Relaxed structures: Sb3Te2

Films of Sb3Te2 were cut with (11-20) or (10-11) faces. Each has the bulk's composition, and bare surfaces. The in-plane lattice was held at the bulk's, and all atoms relaxed.

The (11-20) surface of Sb3Te2 (R-3m), 10.5 Å film, relaxed in r2SCAN:
25
Lattice="10.75 0.134 0 -1.7493 7.1063 0 0 0 21.4219" pbc="T T F"
Te 8.716 0.862 6.5
Te 0.284 6.378 6.5
Sb -0.875 3.553 6.584
Sb 3.946 2.361 6.825
Sb 5.055 4.88 6.825
Sb 0 0 8.379
Te 1.216 2.839 8.48
Te 7.784 4.401 8.48
Sb 6.038 1.373 8.612
Sb 2.962 5.867 8.612
Te 8.565 0.967 10.711
Sb 4.187 2.228 10.711
Sb -0.875 3.553 10.711
Sb 4.813 5.012 10.711
Te 0.435 6.273 10.711
Sb 6.038 1.373 12.81
Sb 2.962 5.867 12.81
Te 1.216 2.839 12.942
Te 7.784 4.401 12.942
Sb 0 0 13.043
Sb 3.946 2.361 14.597
Sb 5.055 4.88 14.597
Sb -0.875 3.553 14.838
Te 8.716 0.862 14.922
Te 0.284 6.378 14.922

The (11-20) surface of Sb3Te2 (R-3m), 10.5 Å film, relaxed in PBEsol:
25
Lattice="10.1774 0.0043 0 -1.7415 7.0746 0 0 0 21.4219" pbc="T T F"
Te 8.115 0.767 6.552
Te 0.321 6.312 6.552
Sb 3.619 2.243 6.743
Sb -0.871 3.537 6.717
Sb 4.817 4.836 6.743
Sb 0 0 8.499
Sb 5.69 1.332 8.551
Te 1.272 2.792 8.594
Te 7.164 4.287 8.594
Sb 2.746 5.747 8.551
Te 8.116 0.766 10.711
Sb 3.851 2.158 10.711
Sb -0.871 3.537 10.711
Sb 4.585 4.921 10.711
Te 0.32 6.313 10.711
Te 1.272 2.792 12.828
Te 7.164 4.287 12.828
Sb 0 0 12.923
Sb 5.69 1.332 12.871
Sb 2.746 5.747 12.871
Sb 3.619 2.243 14.679
Sb -0.871 3.537 14.705
Sb 4.817 4.836 14.679
Te 8.115 0.767 14.87
Te 0.321 6.312 14.87

The (10-11) surface of Sb3Te2 (R-3m), 10.9 Å film, relaxed in r2SCAN:
15
Lattice="10.7499 0.1152 0 -0.8747 4.1338 0 0 0 23.1036" pbc="T T F"
Te 7.038 3.649 6.393
Sb 3.041 0.643 7.379
Sb 9.017 1.908 7.569
Sb 4.232 3.055 8.446
Te 0.787 0.166 9.034
Te 7.67 1.623 10.123
Sb 2.983 2.791 11.038
Sb 8.952 4.054 11.552
Sb 5.046 1.068 12.065
Te 0.358 2.235 12.98
Te 7.242 3.692 14.069
Sb 3.796 0.803 14.657
Sb 9.761 2.065 15.535
Sb 4.987 3.215 15.724
Te 0.99 0.21 16.711

The (10-11) surface of Sb3Te2 (R-3m), 10.9 Å film, relaxed in PBEsol:
15
Lattice="10.1774 0.0037 0 -0.8708 4.1153 0 0 0 23.1036" pbc="T T F"
Te 6.615 3.549 6.552
Sb 3.222 0.682 7.263
Sb 8.726 1.846 7.716
Sb 4.332 3.066 8.477
Te 0.985 0.208 9.075
Te 7.16 1.515 10.174
Sb 2.779 2.738 10.992
Sb 8.434 3.934 11.552
Sb 4.783 1.012 12.111
Te 0.402 2.235 12.929
Te 6.577 3.542 14.029
Sb 3.23 0.683 14.627
Sb 9.014 1.907 15.387
Sb 4.34 3.068 15.841
Te 0.947 0.2 16.552
